Relaxed structures: LuScSi2O7

One point defect at a time was put into LuScSi2O7: O vacancy (site 3 of 4); F interstitial. The perfect cell has 33 atoms. Its lattice was held, and the atoms relaxed.

A neutral O vacancy (site 3 of 4) in LuScSi2O7 (C2), 33-atom cell, relaxed in PBE (VASP):
{"group": "C2", "cell": {"a": 12.696, "b": 8.715, "c": 7.306, "beta": 93.83}, "sites": [["Lu", "2b", 0, 0.9734, 0.5], ["Lu", "4c", 0.1698, 0.4738, 0.1708], ["O", "4c", 0.0036, 0.5105, 0.2781], ["O", "4c", 0.0142, 0.8187, 0.2655], ["O", "4c", 0.0453, 0.1646, 0.6848], ["O", "4c", 0.1112, 0.6646, 0.9982], ["O", "4c", 0.1549, 0.3199, 0.4051], ["O", "4c", 0.1607, 0.0079, 0.9545], ["O", "4c", 0.1648, 0.3123, 0.9502], ["O", "4c", 0.165, 0.6911, 0.6645], ["O", "4c", 0.1661, 0.0097, 0.3928], ["O", "4c", 0.2268, 0.6681, 0.3334], ["Sc", "2b", 0, 0.3523, 0.5], ["Sc", "4c", 0.1689, 0.8514, 0.1684], ["Si", "4c", 0.0612, 0.6681, 0.7845], ["Si", "4c", 0.0846, 0.1628, 0.9073], ["Si", "4c", 0.2298, 0.1689, 0.4507]]}

A neutral F interstitial in LuScSi2O7 (C2), 33-atom cell, spin-polarized, relaxed in PBE (VASP):
34
Lattice="5.6625 0 4.6171 4.3314 -4.3575 -4.6408 4.3314 4.3575 -4.6408" pbc="T T T"
Si 9.777 -0.03 -7.29
O 8.223 -0.343 -6.873
Si 6.678 -0.1 -6.432
O 10.544 0.035 -5.837
O 6.24 -1.379 -5.506
O 6.588 1.241 -5.481
Lu 4.422 1.756 -4.734
Lu 7.69 -2.669 -4.552
Sc 7.69 2.732 -4.552
Sc 4.325 -1.611 -4.528
O 9.14 -1.379 -3.598
O 8.792 1.241 -3.623
O 5.828 3.033 -3.604
O 5.589 -3.003 -3.525
O 4.836 0.035 -3.267
O 11.511 -0.033 -3.225
Si 8.703 -0.1 -2.673
O 7.157 -0.343 -2.231
F 10.521 2.265 -2.244
Si 5.604 -0.03 -1.814
O 9.532 -0.033 -1.262
O 2.9 0.039 -1.244
O 8.6 -2.869 -0.864
O 5.221 -1.325 -0.859
O 5.459 1.354 -0.938
O 8.644 3.217 -0.855
Sc 6.724 2.747 0.065
Lu 6.627 -2.601 0.271
O 8.067 -1.14 1.009
O 8.111 1.489 1.018
O 3.818 0.039 1.422
Si 7.748 0.176 1.949
O 6.19 0.447 2.397
Si 4.631 0.176 2.846
